Monoclinic Li2MnP2O7 from first principles

The starting structure is Materials Project mp-26257.

Method
VASP relaxed the atoms and the lattice in PBE+U, with PBE PAW potentials (Li_sv, O, P, Mn_pv), a 520 eV cutoff, Gaussian smearing of 0.05 eV, U = 3.9 eV on Mn d and 5×5×3 k-points along the computed cell's own vectors. r2SCAN was run once at that geometry, with no U, from the same starting spins. The spins are collinear and spin–orbit coupling is left out, so no moment has an orbital part. An atom's moment is the part within a sphere round it, so the atoms' moments needn't add up to the cell's. In a test, such moments on V to Ni lay typically 0.2 to 0.4 μB from measured ordered moments. In a test, a search of spin orders like the one below ended with antiparallel spins for three in four known antiferromagnets, and with parallel ones for seven in eight ferromagnets.

Computing times, on virtual CPUs of a shared Intel Xeon server
Method | k-points | Work | Runs | Total CPU time
PBE+U (VASP) | 5×5×3 | 1 cell of 24 atoms, relaxed | 4 | 2.6 h
r2SCAN (VASP) | 5×5×3 | 1 cell of 24 atoms, fixed geometry | 1 | 76 min
A total includes any relaxation, mostly from another method's geometry, and further runs for band edges, spin states, other properties or references, whose cells and meshes can differ.

The PBE+U formation energy is against the pure elements, each relaxed by the same method but with no U on Mn. It includes the fitted corrections of Wang et al. (2021) that the Materials Project uses: −0.687 eV for each O and −1.668 eV for each Mn. In a test on known compounds, such values lay typically 0.05 eV per atom from measured enthalpies, and over 0.18 in one case of ten. It doesn't show whether the crystal is stable against other compounds.

Structure
The crystal is monoclinic (C2/c). Its 24-atom cell in fractional coordinates:
a, b, c = 8.16, 8.16, 9.015 Å; α, β, γ = 113.43°, 113.43°, 35.77°
Li 0.5483 0.8334 0.0513
Li 0.1666 0.4517 0.4487
Li 0.8334 0.5483 0.5513
Li 0.4517 0.1666 0.9487
O 0.6322 0.1518 0.8385
O 0.2405 0.552 0.064
O 0.552 0.2405 0.564
O 0.7595 0.448 0.936
O 0.448 0.7595 0.436
O 0.736 0.9105 0.1134
O 0.1518 0.6322 0.3385
O 0.9783 0.0217 0.25
O 0.3678 0.8482 0.1615
O 0.0895 0.264 0.3866
O 0.0217 0.9783 0.75
O 0.8482 0.3678 0.6615
O 0.264 0.0895 0.8866
O 0.9105 0.736 0.6134
P 0.9737 0.2346 0.8136
P 0.7654 0.0263 0.6864
P 0.0263 0.7654 0.1864
P 0.2346 0.9737 0.3136
Mn 0.5 0.5 0.5
Mn 0.5 0.5 0

Spin moments in μB, in the same order of atoms:
PBE+U: 0.00 0.00 0.00 0.00 −0.02 −0.02 0.02 −0.02 0.02 0.00 0.02 0.00 −0.02 0.00 0.00 0.02 0.00 0.00 0.00 0.00 0.00 0.00 4.62 −4.62
r2SCAN: 0.00 0.00 0.00 0.00 −0.03 −0.03 0.03 −0.03 0.03 0.00 0.03 0.00 −0.03 0.00 0.00 0.03 0.00 0.00 0.00 0.00 0.00 0.00 4.55 −4.55

Results
Property | Method and value
Net spin moment of the 24-atom cell | PBE+U gives 0.00 μB, r2SCAN gives 0.00 μB
Formation energy | PBE+U gives −2.664 eV/atom
Volume | PBE+U gives 13.28 Å³ per atom

In PBE+U the state given has antiparallel spins that cancel, and a gap at the computed k-points. Its spins started with sizes of 5 μB on Mn. The crystal was first relaxed from a start with parallel spins, and one other pattern of signs was then tried at that geometry. That lay 2 meV per atom of Mn below the first state, so it was relaxed in its turn and is the one given. The first had parallel spins, with a net moment of 10.00 μB for this cell. So small a difference leaves the true order open. The relaxation kept the symmetry of the atoms and their starting spins. Any distortions of under 0.02 Å were then averaged out.